Monoclinic Na3Co3TeO8 from first principles

The starting structure is that of Li3Ni3TeO8 (R-3m), with Ni replaced by Co, and Li replaced by Na.

Method
VASP relaxed the atoms and the lattice in PBE+U, with PBE PAW potentials (O, Na_pv, Co, Te), a 520 eV cutoff, Gaussian smearing of 0.05 eV, U = 3.32 eV on Co d and 5×5×5 k-points along the computed cell's own vectors. r2SCAN was run once at that geometry, with no U, from the same starting spins. The spins are collinear and spin–orbit coupling is left out, so no moment has an orbital part. An atom's moment is the part within a sphere round it, so the atoms' moments needn't add up to the cell's. In a test, such moments on V to Ni lay typically 0.2 to 0.4 μB from measured ordered moments. In a test, a search of spin orders like the one below ended with antiparallel spins for three in four known antiferromagnets, and with parallel ones for seven in eight ferromagnets.

Computing times, on virtual CPUs of a shared server
Method | k-points | Work | Runs | Total CPU time
PBE+U (VASP) | 5×5×5 | 1 cell of 15 atoms, relaxed | 29 | 26 h
r2SCAN (VASP) | 5×5×5 | 1 cell of 15 atoms, fixed geometry | 1 | 1.9 h
A total includes any relaxation, mostly from another method's geometry, and further runs for band edges, spin states, other properties or references, whose cells and meshes can differ.

The PBE+U formation energy is against the pure elements, each relaxed by the same method but with no U on Co. It includes the fitted corrections of Wang et al. (2021) that the Materials Project uses: −0.687 eV for each O and −1.638 eV for each Co. In a test on known compounds, such values lay typically 0.05 eV per atom from measured enthalpies, and over 0.18 in one case of ten. It doesn't show whether the crystal is stable against other compounds.

Results
Net spin moment of the 15-atom cell: PBE+U gives 2.00 μB, r2SCAN gives 2.00 μB
Formation energy: PBE+U gives −1.633 eV/atom
Volume: PBE+U gives 12.19 Å³ per atom

In PBE+U the state given has antiparallel spins that don't cancel, and a gap at the computed k-points. Its spins started with sizes of 4 μB on Co. The crystal was first relaxed from a start with parallel spins, and one other pattern of signs was then tried at that geometry. That lay 80 meV per atom of Co below the first state, so it was relaxed in its turn and is the one given. The first had parallel spins, with a net moment of 9.99 μB for this cell. An order that wasn't tried may lie lower. The same was done from low starting moments on Co, which ended 97 meV per atom higher, with up to 1.0 μB on Co. The relaxation kept the symmetry of the atoms and their starting spins. Any distortions of under 0.02 Å were then averaged out. The crystal started in the space group R-3m and ended in C2/m. That change may belong to this one state at 0 K, and need not be seen in a sample.

Structure
The crystal is monoclinic, C2/m (No. 12), with a = 10.647 Å, b = 6.228 Å, c = 6.576 Å, β = 123.0°. These and the sites are of the conventional cell, and the computed one has 15 atoms.

Element | Site | Position | Spin moment in PBE+U (μB) | Spin moment in r2SCAN (μB)
O | 4i | 0.7113, 0, 0.1753 | −0.14 | −0.13
O | 8j | 0.4916, 0.2737, 0.2009 | −0.03 | −0.03
O | 4i | 0.2199, 0, 0.1949 | 0.06 | 0.08
Na | 4f | 1/4, 1/4, 1/2 | 0.00 | 0.00
Na | 2c | 0, 0, 1/2 | −0.01 | 0.00
Co | 4e | 1/4, 1/4, 0 | 2.67 | 2.60
Co | 2b | 0, 1/2, 0 | −3.02 | −2.95
Te | 2a | 0, 0, 0 | 0.00 | 0.00